Relaxed structures: RhNi

In RhNi, every Ni atom was replaced by Fe, Cu, Pd or Au. Each began in the structure of RhNi, and the atoms and the lattice relaxed within its symmetry.

RhNi (I41/amd), relaxed in r2SCAN (VASP):
{"group": "I4_1/amd", "origin": 2, "cell": {"a": 3.616, "c": 7.457}, "sites": [["Ni", "4b", 0, 0.25, 0.375], ["Rh", "4a", 0, 0.25, 0.875]]}

RhNi (I41/amd), relaxed in optPBE-vdW (VASP):
{"group": "I4_1/amd", "origin": 2, "cell": {"a": 3.664, "c": 7.531}, "sites": [["Ni", "4b", 0, 0.25, 0.375], ["Rh", "4a", 0, 0.25, 0.875]]}

RhFe (I41/amd), spin-polarized, relaxed in r2SCAN (VASP):
{"group": "I4_1/amd", "origin": 2, "cell": {"a": 3.645, "c": 8.068}, "sites": [["Fe", "4b", 0, 0.25, 0.375], ["Rh", "4a", 0, 0.25, 0.875]]}

RhFe (I41/amd), spin-polarized, relaxed in PBEsol (GPAW):
{"group": "I4_1/amd", "origin": 2, "cell": {"a": 3.658, "c": 7.52}, "sites": [["Fe", "4b", 0, 0.25, 0.375], ["Rh", "4a", 0, 0.25, 0.875]]}

RhFe (I41/amd), spin-polarized, relaxed in optPBE-vdW (VASP):
{"group": "I4_1/amd", "origin": 2, "cell": {"a": 3.715, "c": 7.655}, "sites": [["Fe", "4b", 0, 0.25, 0.375], ["Rh", "4a", 0, 0.25, 0.875]]}

RhCu (I41/amd), relaxed in PBEsol (GPAW):
{"group": "I4_1/amd", "origin": 2, "cell": {"a": 3.7, "c": 7.411}, "sites": [["Cu", "4b", 0, 0.25, 0.375], ["Rh", "4a", 0, 0.25, 0.875]]}

RhCu (I41/amd), relaxed in optPBE-vdW (VASP):
{"group": "I4_1/amd", "origin": 2, "cell": {"a": 3.761, "c": 7.521}, "sites": [["Cu", "4b", 0, 0.25, 0.375], ["Rh", "4a", 0, 0.25, 0.875]]}

RhPd (I41/amd), relaxed in r2SCAN (VASP):
{"group": "I4_1/amd", "origin": 2, "cell": {"a": 3.855, "c": 7.718}, "sites": [["Pd", "4b", 0, 0.25, 0.375], ["Rh", "4a", 0, 0.25, 0.875]]}

RhPd (I41/amd), relaxed in PBEsol (GPAW):
{"group": "I4_1/amd", "origin": 2, "cell": {"a": 3.833, "c": 7.671}, "sites": [["Pd", "4b", 0, 0.25, 0.375], ["Rh", "4a", 0, 0.25, 0.875]]}

RhPd (I41/amd), relaxed in optPBE-vdW (VASP):
{"group": "I4_1/amd", "origin": 2, "cell": {"a": 3.896, "c": 7.796}, "sites": [["Pd", "4b", 0, 0.25, 0.375], ["Rh", "4a", 0, 0.25, 0.875]]}

RhAu (I41/amd), spin-polarized, relaxed in r2SCAN (VASP):
{"group": "I4_1/amd", "origin": 2, "cell": {"a": 3.959, "c": 8.034}, "sites": [["Au", "4b", 0, 0.25, 0.375], ["Rh", "4a", 0, 0.25, 0.875]]}

RhAu (I41/amd), spin-polarized, relaxed in PBEsol (GPAW):
{"group": "I4_1/amd", "origin": 2, "cell": {"a": 3.952, "c": 7.951}, "sites": [["Au", "4b", 0, 0.25, 0.375], ["Rh", "4a", 0, 0.25, 0.875]]}

RhAu (I41/amd), spin-polarized, relaxed in optPBE-vdW (VASP):
{"group": "I4_1/amd", "origin": 2, "cell": {"a": 4.009, "c": 8.085}, "sites": [["Au", "4b", 0, 0.25, 0.375], ["Rh", "4a", 0, 0.25, 0.875]]}

RhAu (I41/amd), held on the lattice of RhNi, relaxed in r2SCAN (VASP):
{"group": "I4_1/amd", "origin": 2, "cell": {"a": 3.616, "c": 7.457}, "sites": [["Au", "4b", 0, 0.25, 0.375], ["Rh", "4a", 0, 0.25, 0.875]]}

RhAu (I41/amd), held on the lattice of RhNi, relaxed in PBEsol (GPAW):
{"group": "I4_1/amd", "origin": 2, "cell": {"a": 3.609, "c": 7.411}, "sites": [["Au", "4b", 0, 0.25, 0.375], ["Rh", "4a", 0, 0.25, 0.875]]}

RhAu (I41/amd), held on the lattice of RhNi, relaxed in optPBE-vdW (VASP):
{"group": "I4_1/amd", "origin": 2, "cell": {"a": 3.664, "c": 7.531}, "sites": [["Au", "4b", 0, 0.25, 0.375], ["Rh", "4a", 0, 0.25, 0.875]]}
